Relaxed structures: WMoTe4

The amount of P in a sheet of WMoTe4 was varied, by putting it in place of one Te atom (site 2 of 4) in cells of 36, 24 and 12 atoms. In each cell the atoms and the in-plane lattice relaxed.

A sheet of WMoTe4, relaxed in PBEsol (GPAW):
6
Lattice="3.4121 0 0 0 6.2587 0 0 0 17.1603" pbc="T T F"
Te 0 4.416 6.513
Te 1.706 1.343 7.11
W 1.706 3.781 8.484
Mo 0 6.036 8.676
Te 0 2.217 10.05
Te 1.706 5.395 10.643

P substituting for Te (site 2 of 4) in a sheet of WMoTe4, 4.17% P, relaxed in PBEsol (GPAW):
36
Lattice="10.1127 6.2629 0 -10.1127 6.2629 0 0 0 17.1603" pbc="T T F"
Te -6.731 4.416 6.475
Te -3.285 4.409 6.514
Te 3.285 4.409 6.514
Te 6.731 4.416 6.475
Te 0 10.69 6.476
P 0 4.408 6.848
Te -1.643 1.395 7.081
Te 1.643 1.395 7.081
Te -5.05 7.615 7.076
Te -1.658 7.576 7.082
Te 1.658 7.576 7.082
Te 5.05 7.615 7.076
W -5.053 3.787 8.458
W -1.628 3.796 8.516
W 1.628 3.796 8.516
W 5.053 3.787 8.458
W -1.677 10.035 8.455
W 1.677 10.035 8.455
Mo -6.755 6.052 8.635
Mo 6.755 6.052 8.635
Mo -3.356 6.04 8.673
Mo 0 6.021 8.739
Mo 3.356 6.04 8.673
Mo 0 12.302 8.659
Te -3.373 2.203 10.04
Te 3.373 2.203 10.04
Te -3.375 8.478 10.039
Te 3.375 8.478 10.039
Te 0 2.186 10.109
Te 0 8.493 10.066
Te -8.423 5.387 10.619
Te -5.075 5.4 10.62
Te 5.075 5.4 10.62
Te 8.423 5.387 10.619
Te -1.707 5.414 10.697
Te 1.707 5.414 10.697

P substituting for Te (site 2 of 4) in a sheet of WMoTe4, 6.25% P, relaxed in PBEsol (GPAW):
24
Lattice="6.6787 6.2766 0 -6.6787 6.2766 0 0 0 17.1603" pbc="T T F"
Te -3.267 4.424 6.493
Te 3.267 4.424 6.493
Te 0 10.719 6.463
P 0 4.413 6.823
Te -1.652 7.608 7.057
Te 1.652 7.608 7.057
Te -5.03 7.669 7.067
Te 5.03 7.669 7.067
W -1.667 10.061 8.449
W 1.667 10.061 8.449
W -1.624 3.804 8.497
W 1.624 3.804 8.497
Mo 0 12.335 8.643
Mo 0 6.037 8.71
Mo -3.339 6.063 8.65
Mo 3.339 6.063 8.65
Te -3.336 8.483 10.044
Te 3.336 8.483 10.044
Te 0 2.19 10.095
Te 0 8.502 10.063
Te -5.014 5.392 10.622
Te 5.014 5.392 10.622
Te -1.69 5.425 10.675
Te 1.69 5.425 10.675

P substituting for Te (site 2 of 4) in a sheet of WMoTe4, 12.5% P, relaxed in PBEsol (GPAW):
12
Lattice="3.2831 6.2781 0 -6.5662 0 0 0 0 17.1603" pbc="T T F"
Te -3.283 4.444 6.473
P 0 4.436 6.77
Te -4.943 1.362 7.015
Te -1.623 1.362 7.015
W -1.6 3.806 8.458
W 1.6 3.806 8.458
Mo -3.283 6.055 8.653
Mo 0 6.054 8.654
Te -3.283 2.214 10.055
Te 0 2.198 10.091
Te -1.639 5.39 10.656
Te 1.639 5.39 10.656
